Relaxed structures: Pb6S3Se2Te

In Pb6S3Se2Te, every Pb atom was replaced by Cd or Sn. Each began in the structure of Pb6S3Se2Te, and the atoms and the lattice relaxed within its symmetry.

Pb6S3Se2Te (P4/mmm), unstable to distortion according to a learned potential, relaxed in PBE (VASP):
{"group": "P4/mmm", "cell": {"a": 4.395, "c": 18.356}, "sites": [["Pb", "1a", 0, 0, 0], ["Pb", "1d", 0.5, 0.5, 0.5], ["Pb", "2g", 0, 0, 0.3345], ["Pb", "2h", 0.5, 0.5, 0.1726], ["S", "1b", 0, 0, 0.5], ["S", "2g", 0, 0, 0.1693], ["Se", "2h", 0.5, 0.5, 0.336], ["Te", "1c", 0.5, 0.5, 0]]}

Sn6S3Se2Te (P4/mmm), held on the lattice of Pb6S3Se2Te, relaxed in PBE (VASP):
{"group": "P4/mmm", "cell": {"a": 4.395, "c": 18.356}, "sites": [["S", "1b", 0, 0, 0.5], ["S", "2g", 0, 0, 0.1707], ["Se", "2h", 0.5, 0.5, 0.336], ["Sn", "1a", 0, 0, 0], ["Sn", "1d", 0.5, 0.5, 0.5], ["Sn", "2g", 0, 0, 0.3346], ["Sn", "2h", 0.5, 0.5, 0.1736], ["Te", "1c", 0.5, 0.5, 0]]}
